Relaxed structures: GeSiO4

One point defect at a time was put into GeSiO4: Si vacancy; Ge vacancy; Si-on-Ge antisite. The perfect cell has 24 atoms. Its lattice was held, and the atoms relaxed.

A neutral Si vacancy in GeSiO4 (P-421m), 24-atom cell, spin-polarized, relaxed in r2SCAN (VASP):
23
Lattice="-4.295 4.295 0 -4.295 -4.295 0 4.295 0 5.561" pbc="T T T"
O -1.292 -0.855 0.614
O -5.641 -0.801 0.612
O -7.244 0.801 0.612
O -3.003 0.855 0.614
Si -4.295 2.147 0.676
O -5.105 1.337 2.025
O -3.485 2.958 2.025
O -3.421 -1.274 2.126
Ge -6.442 0 2.078
Ge -2.147 0 2.061
O -0.874 1.274 2.126
Ge 0 2.147 3.431
O 1.325 0.822 3.524
O -1.325 3.473 3.524
Ge 0 -2.147 3.559
O -1.317 -0.83 3.581
O -2.978 0.83 3.581
O -0.922 -3.069 4.844
O 0.922 -1.226 4.844
O -3.447 -1.299 4.933
Si -2.147 0 4.86
Si 2.147 0 4.878
O -0.848 1.299 4.933

A neutral Ge vacancy in GeSiO4 (P-421m), 24-atom cell, spin-polarized, relaxed in r2SCAN (VASP):
23
Lattice="-4.295 4.295 0 -4.295 -4.295 0 4.295 0 5.561" pbc="T T T"
O -2.999 -3.443 0.622
O -5.591 -0.852 0.622
O -1.288 -0.859 0.621
O -3.007 0.859 0.621
Si -4.295 2.147 0.618
Si -4.295 -2.147 0.707
O -3.458 -1.31 1.913
O -0.837 1.31 1.913
O -5.107 1.335 2.017
O -3.483 2.96 2.017
Ge -6.442 0 2.074
Ge -2.147 0 2.098
Ge 0 -2.147 3.492
O -1.332 -0.816 3.546
O -2.963 0.816 3.546
O 1.373 0.774 3.561
O -1.373 3.521 3.561
O -0.846 -2.994 4.935
O 0.846 -1.301 4.935
Si -2.147 0 4.866
Si 2.147 0 4.901
O -3.397 -1.249 5.026
O -0.898 1.249 5.026

A neutral Si-on-Ge antisite in GeSiO4 (P-421m), 24-atom cell, relaxed in r2SCAN (VASP):
24
Lattice="-4.295 4.295 0 -4.295 -4.295 0 4.295 0 5.561" pbc="T T T"
O -2.996 -3.447 0.625
O -5.594 -0.848 0.625
O -1.298 -0.849 0.637
O -2.997 0.849 0.637
Si -4.295 2.147 0.643
Si -4.295 -2.147 0.699
O -5.11 1.333 2.01
O -3.48 2.962 2.01
O -3.502 -1.355 2.095
Ge -6.442 0 2.074
Ge -2.147 0 2.074
O -0.793 1.355 2.095
Ge 0 -2.147 3.498
O -1.329 -0.818 3.541
O -2.966 0.818 3.541
O 1.307 0.841 3.539
Si 0 2.147 3.499
O -1.307 3.454 3.539
O -0.853 -3 4.94
O -3.47 -1.322 4.856
O 0.853 -1.295 4.94
Si -2.147 0 4.876
Si 2.147 0 4.881
O -0.825 1.322 4.856
